Relaxed structures: Hg6ZnSeTe6

The amount of P in Hg6ZnSeTe6 was varied, by putting it in place of one Te atom (site 3 of 6) in cells of 42 and 14 atoms. In each cell the atoms and the lattice relaxed.

P substituting for Te (site 3 of 6) in Hg6ZnSeTe6 (R3m), 5.56% P, relaxed in PBE (VASP) (doubtful):
42
Lattice="6.8627 -3.9622 0.0027 6.8612 3.9596 0.0014 -2.2796 1.3161 26.4684" pbc="T T T"
Te 2.286 1.323 0.973
Te 6.864 1.318 0.987
Te 11.433 1.317 0.976
Hg 2.288 1.321 3.833
Hg 11.436 1.317 3.836
Hg 6.863 1.318 3.856
Te 2.293 -1.317 4.906
Te 6.862 -1.328 4.908
Te 4.571 2.641 4.906
Hg 6.863 -1.299 7.786
Hg 4.595 2.628 7.785
Hg 9.13 2.627 7.786
Te 0.002 0.004 8.829
Te 4.572 -0.005 8.831
Te 9.156 -0.006 8.831
Zn 4.829 0.134 11.566
Zn 8.913 0.135 11.568
Zn 6.872 3.672 11.566
P 6.87 1.314 12.127
Te 4.583 -2.646 12.164
Te 2.295 1.316 12.162
Hg 6.866 1.316 14.615
Hg 4.579 -2.644 15.001
Hg 2.292 1.318 14.999
Te 6.867 -1.253 16.039
Te 4.641 2.601 16.038
Te 9.092 2.6 16.039
Hg 6.865 -1.322 18.889
Hg 4.578 2.638 18.888
Hg 9.151 2.637 18.889
Se 0.005 0.003 19.751
Se 4.574 -0.006 19.752
Se 9.158 -0.007 19.754
Hg 0.007 0.002 22.428
Hg 4.576 -0.008 22.429
Hg 9.16 -0.008 22.431
Te 4.582 -2.646 23.525
Te 2.295 1.316 23.523
Te 6.868 1.315 23.511
Hg 2.298 1.318 26.367
Hg 6.865 1.317 26.351
Hg 11.443 1.31 26.37

P substituting for Te (site 3 of 6) in Hg6ZnSeTe6 (R3m), 16.7% P, spin-polarized, relaxed in PBE (VASP) (doubtful):
14
Lattice="-4.5019 0 0 2.251 -3.8988 0 2.251 1.2996 26.4731" pbc="T T T"
Te 0 -2.599 1.022
Hg 0 -2.599 3.874
Te -2.251 -1.3 4.998
Hg -2.251 -1.3 7.87
Te 0 0 8.985
Zn 0 0 11.793
P 0 -2.599 12.129
Hg 0 -2.599 14.6
Te 2.251 -1.3 15.949
Hg 2.251 -1.3 18.765
Se 0 0 19.709
Hg 0 0 22.364
Te 0 -2.599 23.523
Hg 0 -2.599 26.35
